Relaxed structures: Ga4Al2N3AsP2

In Ga4Al2N3AsP2, a fraction x of the Ga atoms was replaced by In. Every composition used one cell of 12 atoms with 4 of these sites, and the atoms and the lattice relaxed.

InGa3Al2N3AsP2 (P1), relaxed in PBEsol (VASP):
12
Lattice="0.0116 3.5444 -5.997 3.0823 -1.7616 -5.9967 -3.0601 -1.7622 -5.9851" pbc="T T T"
As -0.116 0.036 -15.792
Al 0.033 -0.003 -12.272
P 0.081 -0.136 -9.879
In -0.936 1.756 -8.79
Ga 2.006 -0.038 -8.72
Ga -1.015 -1.681 -8.649
N 1.997 0.072 -6.76
N -0.919 -1.742 -6.691
N -1.042 1.693 -6.619
Al 0.021 0.025 -6.205
P 0.1 0.132 -3.794
Ga -0.032 -0.006 -0.219

In2Ga2Al2N3AsP2 (P1), relaxed in PBEsol (VASP):
12
Lattice="-0.0084 3.5663 -6.0007 3.1136 -1.8391 -6.0297 -3.1156 -1.8306 -6.0333" pbc="T T T"
As 0.087 0.037 -15.779
Al -0.034 -0.07 -12.376
P -0.162 -0.028 -9.972
Ga -1.009 -1.741 -8.766
In 1.973 -0.091 -8.836
Ga -0.961 1.661 -8.687
N -0.785 -1.805 -6.815
N 1.912 0.176 -6.67
N -1.152 1.521 -6.735
Al 0.003 -0.054 -6.217
P 0.071 -0.156 -3.72
In 0.003 0.007 -0.259

In3GaAl2N3AsP2 (P1), relaxed in PBEsol (VASP):
12
Lattice="0.0344 3.6064 -6.1717 3.1728 -1.8407 -6.212 -3.1045 -1.8409 -6.1766" pbc="T T T"
As 0.052 0.072 -16.274
Al 0.045 -0.072 -12.699
P -0.038 -0.142 -10.287
In 2.057 -0.073 -9.059
In -0.898 1.705 -8.951
Ga -0.947 -1.741 -8.933
N -0.724 -1.817 -6.986
N 1.944 0.218 -6.903
N -1.157 1.506 -6.804
Al 0.043 -0.031 -6.39
P 0.175 -0.028 -3.89
In -0.013 0.008 -0.266

In4Al2N3AsP2 (R3), relaxed in PBEsol (VASP):
{"group": "R3", "cell": {"a": 6.312, "c": 19.137}, "sites": [["Al", "3a", 0, 0, 0.3445], ["Al", "3a", 0, 0, 0.6827], ["As", "3a", 0, 0, 0.8813], ["In", "3a", 0, 0, 0.0155], ["In", "9b", 0.0175, 0.3456, 0.1487], ["N", "9b", 0.0034, 0.3933, 0.0368], ["P", "3a", 0, 0, 0.2136], ["P", "3a", 0, 0, 0.5561]]}
